Relaxed structures: AlHf2VO8

In AlHf2VO8, every Hf atom was replaced by Ti or Sn. Each began in the structure of AlHf2VO8, and the atoms and the lattice relaxed within its symmetry.

AlTi2VO8 (I-4), held on the lattice of AlHf2VO8, relaxed in PBE (VASP):
{"group": "I-4", "cell": {"a": 4.89, "c": 10.451}, "sites": [["Al", "2a", 0, 0, 0], ["O", "8g", 0.2001, 0.2808, 0.9222], ["O", "8g", 0.2029, 0.7547, 0.325], ["Ti", "2b", 0, 0, 0.5], ["Ti", "2d", 0, 0.5, 0.75], ["V", "2c", 0, 0.5, 0.25]]}
